Relaxed structures: Cd2SeTe

One point defect at a time was put into Cd2SeTe: Cd vacancy (next to 1 Se and 3 Te); Cd-on-Te antisite; H interstitial. The perfect cell has 36 atoms. Its lattice was held, and the atoms relaxed.

A neutral Cd vacancy (next to 1 Se and 3 Te) in Cd2SeTe (P3m1), 36-atom cell, relaxed in r2SCAN:
{"group": "R3m", "cell": {"a": 13.459, "c": 22.024}, "sites": [["Cd", "3a", 0, 0, 0.2267], ["Cd", "3a", 0, 0, 0.8965], ["Cd", "9b", 0.2104, 0.1052, 0.716], ["Cd", "9b", 0.2206, 0.4413, 0.7151], ["Cd", "9b", 0.2214, 0.1107, 0.3869], ["Cd", "18c", 0.0091, 0.3389, 0.2272], ["Se", "3a", 0, 0, 0.0165], ["Se", "3a", 0, 0, 0.3468], ["Se", "3a", 0, 0, 0.6721], ["Se", "18c", 0.0003, 0.3355, 0.015], ["Te", "9b", 0.1957, 0.0979, 0.5154], ["Te", "9b", 0.2212, 0.4425, 0.8459], ["Te", "9b", 0.2218, 0.4437, 0.5132]]}

A neutral Cd vacancy (next to 1 Se and 3 Te) in Cd2SeTe (P3m1), 36-atom cell, relaxed in PBEsol:
{"group": "R3m", "cell": {"a": 13.329, "c": 21.819}, "sites": [["Cd", "3a", 0, 0, 0.2264], ["Cd", "3a", 0, 0, 0.8966], ["Cd", "9b", 0.2101, 0.105, 0.7159], ["Cd", "9b", 0.2205, 0.4409, 0.7153], ["Cd", "9b", 0.221, 0.1105, 0.3878], ["Cd", "18c", 0.0104, 0.3394, 0.2268], ["Se", "3a", 0, 0, 0.0167], ["Se", "3a", 0, 0, 0.3468], ["Se", "3a", 0, 0, 0.6698], ["Se", "18c", 0.0005, 0.3358, 0.015], ["Te", "9b", 0.1902, 0.0951, 0.5164], ["Te", "9b", 0.2211, 0.4421, 0.8459], ["Te", "9b", 0.2218, 0.4436, 0.5129]]}

A neutral Cd-on-Te antisite in Cd2SeTe (P3m1), 36-atom cell, relaxed in r2SCAN:
{"group": "R3m", "cell": {"a": 13.459, "c": 22.024}, "sites": [["Cd", "3a", 0, 0, 0.2678], ["Cd", "3a", 0, 0, 0.5992], ["Cd", "3a", 0, 0, 0.7189], ["Cd", "3a", 0, 0, 0.9483], ["Cd", "9b", 0.101, 0.2019, 0.7963], ["Cd", "9b", 0.104, 0.552, 0.7823], ["Cd", "9b", 0.108, 0.554, 0.1083], ["Cd", "18c", 0.0017, 0.3271, 0.6056], ["Se", "9b", 0.1072, 0.5536, 0.2282], ["Se", "9b", 0.1077, 0.5539, 0.9033], ["Se", "9b", 0.1108, 0.5554, 0.5808], ["Te", "3a", 0, 0, 0.076], ["Te", "3a", 0, 0, 0.3968], ["Te", "18c", 0.0067, 0.325, 0.7353]]}

A neutral Cd-on-Te antisite in Cd2SeTe (P3m1), 36-atom cell, relaxed in PBEsol:
{"group": "R3m", "cell": {"a": 13.329, "c": 21.819}, "sites": [["Cd", "3a", 0, 0, 0.2677], ["Cd", "3a", 0, 0, 0.5991], ["Cd", "3a", 0, 0, 0.7212], ["Cd", "3a", 0, 0, 0.9473], ["Cd", "9b", 0.104, 0.2079, 0.7952], ["Cd", "9b", 0.1048, 0.5524, 0.7824], ["Cd", "9b", 0.1091, 0.5545, 0.1094], ["Cd", "18c", 0.0009, 0.3277, 0.6054], ["Se", "9b", 0.1082, 0.5541, 0.9032], ["Se", "9b", 0.1095, 0.5547, 0.2297], ["Se", "9b", 0.1109, 0.5555, 0.5802], ["Te", "3a", 0, 0, 0.0753], ["Te", "3a", 0, 0, 0.3969], ["Te", "18c", 0.0055, 0.3259, 0.735]]}

A neutral H interstitial in Cd2SeTe (P3m1), 36-atom cell, relaxed in r2SCAN:
37
Lattice="-7.7706 0 7.3413 3.8853 -6.7296 7.3413 3.8853 6.7296 7.3413" pbc="T T T"
Cd -1.295 -0.001 3.4
Te 1.273 -0.002 4.52
Cd -2.575 -2.216 7.369
Cd 1.264 0 7.369
Cd -2.575 2.217 7.37
Cd 1.266 -4.436 7.48
Cd -6.416 0 7.481
Cd 1.265 4.435 7.481
Se 2.568 -2.212 8.193
Se -1.295 0 8.169
Se 2.568 2.212 8.192
Cd -1.288 -4.426 10.83
Cd -5.132 -2.211 10.829
Cd 2.535 -2.219 10.83
Cd -1.295 0 10.802
Cd -5.134 2.207 10.829
Cd 2.538 2.218 10.829
Cd -1.287 4.428 10.829
Te 1.307 -4.507 11.862
Te 5.113 -2.359 11.948
Te -2.579 -2.223 11.929
Te 1.272 0 11.929
Te -2.58 2.225 11.926
Te 5.116 2.354 11.946
Te 1.308 4.504 11.861
Cd -2.668 -2.375 14.763
Cd 1.448 0.002 14.763
Cd -2.668 2.379 14.758
Se -1.297 0.003 15.254
Se 6.476 0 15.418
Se -1.258 -4.489 15.533
Se 2.574 -2.276 15.533
Se 2.575 2.278 15.534
Se -1.258 4.49 15.533
H -1.299 0.006 16.727
Cd -1.293 -0.004 19.218
Te 1.429 0 19.289

A neutral H interstitial in Cd2SeTe (P3m1), 36-atom cell, relaxed in PBEsol:
37
Lattice="-7.6954 0 7.273 3.8477 -6.6644 7.273 3.8477 6.6644 7.273" pbc="T T T"
Cd -1.282 -0.002 3.368
Te 1.26 -0.005 4.479
Cd -2.55 -2.194 7.298
Cd 1.251 0 7.298
Cd -2.551 2.197 7.3
Cd 1.257 -4.398 7.401
Cd -6.36 0.001 7.408
Cd 1.255 4.398 7.408
Se 2.539 -2.191 8.114
Se -1.284 0.002 8.093
Se 2.541 2.191 8.114
Cd -1.274 -4.379 10.728
Cd -5.08 -2.192 10.728
Cd 2.505 -2.197 10.728
Cd -1.283 0.001 10.704
Cd -5.084 2.183 10.728
Cd 2.514 2.193 10.728
Cd -1.273 4.383 10.728
Te 1.295 -4.465 11.754
Te 5.056 -2.347 11.84
Te -2.553 -2.199 11.824
Te 1.257 0 11.824
Te -2.555 2.203 11.819
Te 5.068 2.329 11.832
Te 1.298 4.46 11.752
Cd -2.639 -2.342 14.631
Cd 1.423 0.003 14.631
Cd -2.639 2.349 14.625
Se -1.286 0.005 15.109
Se 6.413 0 15.277
Se -1.246 -4.445 15.387
Se 2.549 -2.254 15.387
Se 2.551 2.259 15.387
Se -1.244 4.449 15.387
H -1.291 0.015 16.605
Cd -1.274 -0.014 19.004
Te 1.429 0.002 19.113
